Relaxed structures: CoMnP2

The outermost plane of P on both faces of a (010) film of CoMnP2 was replaced by As or Sb. The film has 16 atoms in its cell. They relaxed, at the in-plane lattice that an earlier step gave it.

A (010) film of CoMnP2, about 10 Å thick (on the ordered crystal's own axes), relaxed in PBEsol (VASP) (doubtful):
16
Lattice="5.7362 0 0 0 3.0103 0 0 0 22.5892" pbc="T T F"
P 0.395 1.505 6.613
Co 1.738 0 7.49
Mn 4.068 1.505 7.451
P 5.341 0 8.401
P 2.481 1.505 9.009
Mn 1.13 0 10.032
Co 4.556 1.505 10.007
P 3.235 0 10.981
P 0.367 1.505 11.608
Co 1.688 0 12.582
Mn 3.998 1.505 12.557
P 5.349 0 13.58
P 2.473 1.505 14.188
Mn 1.2 0 15.138
Co 4.606 1.505 15.099
P 3.263 0 15.976

A (010) film of CoMnP2, about 10 Å thick (on the ordered crystal's own axes), with As for the outermost P, spin-polarized, relaxed in PBEsol (VASP):
16
Lattice="5.7362 0 0 0 3.0103 0 0 0 22.3612" pbc="T T F"
As 0.451 1.505 6.204
Mn 3.996 1.505 7.257
Co 1.791 0 7.423
P 5.372 0 8.259
P 2.454 1.505 8.915
Mn 1.107 0 9.948
Co 4.55 1.505 9.85
P 3.222 0 10.861
P 0.354 1.505 11.501
Mn 3.975 1.505 12.413
Co 1.682 0 12.511
P 5.323 0 13.446
P 2.504 1.505 14.103
Co 4.659 1.505 14.939
Mn 1.128 0 15.104
As 3.319 0 16.157

A (010) film of CoMnP2, about 10 Å thick (on the ordered crystal's own axes), with Sb for the outermost P, spin-polarized, relaxed in PBEsol (VASP):
16
Lattice="5.7362 0 0 0 3.0103 0 0 0 22.3612" pbc="T T F"
Sb 0.514 1.505 5.757
Mn 3.956 1.505 7.221
Co 1.785 0 7.442
P 5.363 0 8.247
P 2.449 1.505 8.928
Co 4.551 1.505 9.843
Mn 1.108 0 9.955
P 3.218 0 10.86
P 0.35 1.505 11.501
Mn 3.976 1.505 12.406
Co 1.683 0 12.518
P 5.318 0 13.434
P 2.494 1.505 14.114
Co 4.653 1.505 14.92
Mn 1.088 0 15.141
Sb 3.382 0 16.604
